Relaxed structures: TaW2MoSe8

One point defect at a time was put into TaW2MoSe8: Se-on-W antisite (site 1 of 2); W vacancy (site 2 of 2); Ta interstitial. The perfect cell has 24 atoms. Its lattice was held, and the atoms relaxed.

TaW2MoSe8 (Pmm2), relaxed in PBE+D3(BJ) (VASP):
{"group": "Pmm2", "cell": {"a": 3.318, "b": 12.658, "c": 5.752}, "sites": [["Mo", "1c", 0.5, 0, 0.1677], ["Se", "2g", 0, 0.1316, 0.3333], ["Se", "2g", 0, 0.3682, 0.6694], ["Se", "2h", 0.5, 0.1315, 0.8337], ["Se", "2h", 0.5, 0.3645, 0.164], ["Ta", "1b", 0, 0.5, 0.3276], ["W", "1a", 0, 0, 0.6658], ["W", "1d", 0.5, 0.5, 0.838]]}

A neutral Se-on-W antisite (site 1 of 2) in TaW2MoSe8 (Pmm2), 24-atom cell, relaxed in PBE+D3(BJ) (VASP):
{"group": "Amm2", "cell": {"a": 12.658, "b": 6.636, "c": 11.504}, "sites": [["Mo", "2a", 0, 0, 0.1646], ["Mo", "2a", 0, 0, 0.6646], ["Se", "2b", 0.5, 0, 0.394], ["Se", "4c", 0.1311, 0, 0.832], ["Se", "4c", 0.1313, 0, 0.3317], ["Se", "4c", 0.3618, 0, 0.1584], ["Se", "4c", 0.3685, 0, 0.6668], ["Se", "8f", 0.1318, 0.2498, 0.5821], ["Se", "8f", 0.36, 0.2334, 0.9121], ["Ta", "4e", 0.5, 0.2394, 0.078], ["W", "2b", 0.5, 0, 0.834], ["W", "4d", 0, 0.2495, 0.4162]]}

A neutral W vacancy (site 2 of 2) in TaW2MoSe8 (Pmm2), 24-atom cell, relaxed in PBE+D3(BJ) (VASP):
{"group": "Amm2", "cell": {"a": 12.658, "b": 6.636, "c": 11.504}, "sites": [["Mo", "4d", 0, 0.2481, 0.4157], ["Se", "4c", 0.1287, 0, 0.3309], ["Se", "4c", 0.131, 0, 0.833], ["Se", "4c", 0.3679, 0, 0.6658], ["Se", "4c", 0.3679, 0, 0.1657], ["Se", "8f", 0.1286, 0.248, 0.0835], ["Se", "8f", 0.3644, 0.2499, 0.4187], ["Ta", "2b", 0.5, 0, 0.3357], ["Ta", "2b", 0.5, 0, 0.8367], ["W", "2a", 0, 0, 0.6655], ["W", "4e", 0.5, 0.2498, 0.082]]}

A neutral Ta interstitial in TaW2MoSe8 (Pmm2), 24-atom cell, relaxed in PBE+D3(BJ) (VASP):
25
Lattice="-6.6363 0 0 3.3181 0 5.7518 0 12.6582 0" pbc="T T T"
Se -4.977 1.716 0.948
W -1.659 6.151 0.86
Se -1.659 1.768 0.965
W -4.977 6.33 0.966
Se -4.977 11.074 1.028
Se -1.659 11.065 0.977
Se -3.134 7.928 1.81
Se -0.184 7.928 1.81
W -3.29 0.093 1.939
W -0.028 0.093 1.939
Se -3.342 4.598 1.918
Se 0.024 4.598 1.918
Ta -4.977 9.074 2.795
Se -3.369 11.024 3.806
Se 0.051 11.024 3.806
Se -3.305 1.731 3.865
Se -0.013 1.731 3.865
Ta -3.347 6.346 3.855
Ta 0.029 6.346 3.855
Se 1.659 4.523 4.733
Mo -1.659 0.048 4.779
Mo 1.659 0.073 4.816
Se -1.659 4.644 4.814
Se -1.659 8.049 4.818
Se 1.659 8.125 5.002
